Relaxed structures: VW2Ge3Si3

In VW2Ge3Si3, one Ge atom in 12 (next to 1 Ge, 4 Si, 1 V and 4 W) was replaced by Al or In. All runs used one cell of 36 atoms, in which the atoms and the lattice relaxed.

VW2Ge3Si3 (I4mm), relaxed in HSE06:
{"group": "I4mm", "cell": {"a": 3.231, "c": 23.931}, "sites": [["Ge", "2a", 0, 0, 0.4418], ["Ge", "2a", 0, 0, 0.5557], ["Ge", "2a", 0, 0, 0.7803], ["Si", "2a", 0, 0, 0.1141], ["Si", "2a", 0, 0, 0.2223], ["Si", "2a", 0, 0, 0.8848], ["V", "2a", 0, 0, 0.3335], ["W", "2a", 0, 0, 0.0001], ["W", "2a", 0, 0, 0.6673]]}

Al substituting for Ge (next to 1 Ge, 4 Si, 1 V and 4 W) in VW2Ge3Si3 (I4mm), 1 in 12, relaxed in r2SCAN:
36
Lattice="0.0001 -6.4798 0.0001 6.4798 -0.0001 -0.0001 -1.6202 -1.6202 11.9915" pbc="T T T"
Ge 1.62 -4.86 1.394
Al 4.86 -4.86 1.398
Ge 1.62 -1.62 1.409
Ge 4.86 -1.62 1.394
Si -0.024 -6.455 2.74
Si 3.265 -6.455 2.741
Si -0.024 -3.264 2.741
Si 3.265 -3.264 2.74
V 1.62 -4.86 4.002
V 4.859 -4.86 4.02
V 1.62 -1.62 3.987
V 4.859 -1.62 4.002
Ge 0.003 -6.483 5.272
Ge 3.237 -6.483 5.275
Ge 0.003 -3.237 5.273
Ge 3.237 -3.237 5.272
Si 1.619 -4.859 6.667
Si 4.86 -4.859 6.665
Si 1.619 -1.621 6.668
Si 4.86 -1.621 6.667
W 0 -6.48 7.976
W 3.239 -6.481 7.989
W 0 -3.24 7.978
W 3.239 -3.24 7.975
Si 1.623 -4.863 9.259
Si 4.856 -4.863 9.258
Si 1.623 -1.617 9.26
Si 4.856 -1.617 9.259
Ge 0 -6.48 10.647
Ge 0 -3.24 10.649
Ge 3.24 -3.24 10.647
Ge 3.24 -6.48 10.704
W -1.606 -4.846 11.976
W 1.606 -4.846 11.976
W -1.606 -1.634 11.976
W 1.606 -1.634 11.976

Al substituting for Ge (next to 1 Ge, 4 Si, 1 V and 4 W) in VW2Ge3Si3 (I4mm), 1 in 12, relaxed in PBEsol:
36
Lattice="0 -6.4541 0.0001 6.4541 0 -0.0001 -1.6136 -1.6136 11.9953" pbc="T T T"
Ge 1.614 -4.841 1.396
Al 4.841 -4.841 1.402
Ge 1.614 -1.614 1.411
Ge 4.84 -1.613 1.396
Si -0.022 -6.432 2.743
Si 3.25 -6.432 2.743
Si -0.022 -3.249 2.743
Si 3.25 -3.249 2.743
V 1.614 -4.841 4.004
V 4.84 -4.841 4.021
V 1.614 -1.613 3.989
V 4.84 -1.613 4.004
Ge 0.002 -6.457 5.274
Ge 3.224 -6.457 5.276
Ge 0.002 -3.225 5.274
Ge 3.224 -3.225 5.274
Si 1.613 -4.84 6.663
Si 4.841 -4.84 6.662
Si 1.613 -1.614 6.665
Si 4.841 -1.614 6.663
W 0 -6.455 7.978
W 3.227 -6.455 7.99
W 0 -3.227 7.98
W 3.227 -3.227 7.978
Si 1.617 -4.844 9.264
Si 4.837 -4.844 9.264
Si 1.617 -1.611 9.265
Si 4.837 -1.611 9.264
Ge 0 -6.454 10.65
Ge 3.227 -6.454 10.705
Ge 0 -3.227 10.651
Ge 3.227 -3.227 10.65
W -1.6 -4.827 11.981
W 1.6 -4.827 11.981
W -1.6 -1.627 11.981
W 1.6 -1.627 11.981

Al substituting for Ge (next to 1 Ge, 4 Si, 1 V and 4 W) in VW2Ge3Si3 (I4mm), 1 in 12, relaxed in HSE06:
36
Lattice="0.0002 -6.4589 0.0001 6.4589 -0.0002 -0.0001 -1.6149 -1.6149 11.9771" pbc="T T T"
Ge 1.615 -4.844 1.391
Al 4.844 -4.844 1.399
Ge 1.615 -1.615 1.405
Ge 4.844 -1.615 1.391
Si -0.022 -6.436 2.744
Si 3.252 -6.437 2.744
Si -0.022 -3.252 2.744
Si 3.252 -3.252 2.743
V 1.615 -4.845 3.996
V 4.844 -4.845 4.014
V 1.615 -1.614 3.981
V 4.844 -1.615 3.996
Ge 0.003 -6.462 5.263
Ge 3.226 -6.462 5.266
Ge 0.003 -3.227 5.264
Ge 3.226 -3.227 5.263
Si 1.614 -4.844 6.657
Si 4.845 -4.844 6.654
Si 1.614 -1.616 6.659
Si 4.845 -1.616 6.657
W 0 -6.46 7.964
W 3.229 -6.46 7.977
W 0 -3.229 7.966
W 3.229 -3.229 7.963
Si 1.618 -4.848 9.248
Si 4.841 -4.848 9.247
Si 1.618 -1.612 9.249
Si 4.841 -1.612 9.248
Ge 0 -6.459 10.635
Ge 0 -3.23 10.639
Ge 3.23 -3.23 10.635
Ge 3.23 -6.459 10.691
W -1.602 -4.831 11.963
W 1.601 -4.831 11.963
W -1.602 -1.628 11.963
W 1.601 -1.628 11.962

In substituting for Ge (next to 1 Ge, 4 Si, 1 V and 4 W) in VW2Ge3Si3 (I4mm), 1 in 12, relaxed in r2SCAN:
36
Lattice="0 -6.5037 0.0002 6.5037 0 -0.0002 -1.6262 -1.6262 12.0748" pbc="T T T"
Ge 1.626 -4.878 1.388
In 4.878 -4.878 1.448
Ge 1.626 -1.626 1.391
Ge 4.878 -1.626 1.388
Si 0.029 -6.533 2.811
Si 3.223 -6.532 2.811
Si 0.029 -3.223 2.811
Si 3.223 -3.223 2.81
V 1.627 -4.879 4.035
V 1.627 -1.625 4.041
V 4.877 -1.625 4.035
V 4.877 -4.879 4.104
Ge 0.002 -6.506 5.33
Ge 3.249 -6.507 5.333
Ge 0.002 -3.25 5.329
Ge 3.249 -3.25 5.33
Si 1.625 -4.877 6.719
Si 4.878 -4.877 6.721
Si 1.625 -1.627 6.72
Si 4.878 -1.627 6.719
W 0.001 -6.505 8.026
W 3.25 -6.505 8.04
W 0.001 -3.251 8.02
W 3.25 -3.251 8.026
Si 1.627 -4.88 9.309
Si 4.876 -4.88 9.308
Si 1.627 -1.625 9.311
Si 4.876 -1.625 9.309
Ge -0.001 -6.504 10.704
Ge 3.252 -6.504 10.74
Ge 0 -3.252 10.678
Ge 3.252 -3.252 10.704
W -1.586 -4.838 12.012
W 1.586 -4.838 12.012
W -1.586 -1.666 12.012
W 1.586 -1.666 12.012

In substituting for Ge (next to 1 Ge, 4 Si, 1 V and 4 W) in VW2Ge3Si3 (I4mm), 1 in 12, relaxed in PBEsol:
36
Lattice="0 -6.4766 0.0001 6.4766 0 -0.0001 -1.6194 -1.6194 12.0729" pbc="T T T"
Ge 1.619 -4.858 1.391
In 4.858 -4.857 1.447
Ge 1.619 -1.619 1.394
Ge 4.857 -1.619 1.391
Si 0.028 -6.504 2.809
Si 3.211 -6.504 2.809
Si 0.028 -3.211 2.809
Si 3.211 -3.211 2.808
V 1.62 -4.858 4.035
V 1.62 -1.618 4.042
V 4.856 -1.618 4.035
V 4.856 -4.859 4.101
Ge 0.002 -6.479 5.329
Ge 3.236 -6.479 5.331
Ge 0.002 -3.237 5.327
Ge 3.236 -3.237 5.328
Si 1.618 -4.857 6.711
Si 4.858 -4.857 6.714
Si 1.618 -1.62 6.712
Si 4.858 -1.62 6.711
W 0.001 -6.478 8.025
W 3.237 -6.478 8.038
W 0.001 -3.237 8.019
W 3.237 -3.237 8.025
Si 1.621 -4.86 9.311
Si 4.855 -4.86 9.31
Si 1.621 -1.618 9.313
Si 4.855 -1.618 9.311
Ge 0 -6.477 10.703
Ge 3.238 -6.477 10.738
Ge 0 -3.239 10.675
Ge 3.238 -3.239 10.703
W -1.58 -4.819 12.013
W 1.58 -4.819 12.013
W -1.58 -1.658 12.013
W 1.58 -1.658 12.014

In substituting for Ge (next to 1 Ge, 4 Si, 1 V and 4 W) in VW2Ge3Si3 (I4mm), 1 in 12, relaxed in HSE06:
36
Lattice="0.0001 -6.4811 0.0001 6.4811 -0.0001 -0.0001 -1.6205 -1.6205 12.062" pbc="T T T"
Ge 1.62 -4.861 1.387
In 4.861 -4.861 1.448
Ge 1.62 -1.62 1.388
Ge 4.861 -1.62 1.386
Si 0.031 -6.511 2.813
Si 3.21 -6.511 2.813
Si 0.03 -3.21 2.814
Si 3.21 -3.21 2.813
V 1.621 -4.862 4.029
V 1.621 -1.619 4.035
V 4.86 -1.62 4.029
V 4.86 -4.862 4.1
Ge 0.004 -6.485 5.322
Ge 3.237 -6.485 5.324
Ge 0.004 -3.237 5.321
Ge 3.236 -3.237 5.322
Si 1.62 -4.86 6.71
Si 4.861 -4.86 6.711
Si 1.619 -1.621 6.711
Si 4.861 -1.621 6.71
W 0.001 -6.483 8.015
W 3.239 -6.483 8.029
W 0.001 -3.239 8.009
W 3.239 -3.24 8.015
Si 1.622 -4.863 9.3
Si 4.859 -4.863 9.299
Si 1.622 -1.619 9.302
Si 4.859 -1.619 9.3
Ge -0.001 -6.481 10.694
Ge 3.241 -6.481 10.729
Ge -0.001 -3.241 10.668
Ge 3.241 -3.241 10.694
W -1.582 -4.823 12.001
W 1.582 -4.822 12.001
W -1.582 -1.659 12.001
W 1.582 -1.659 12
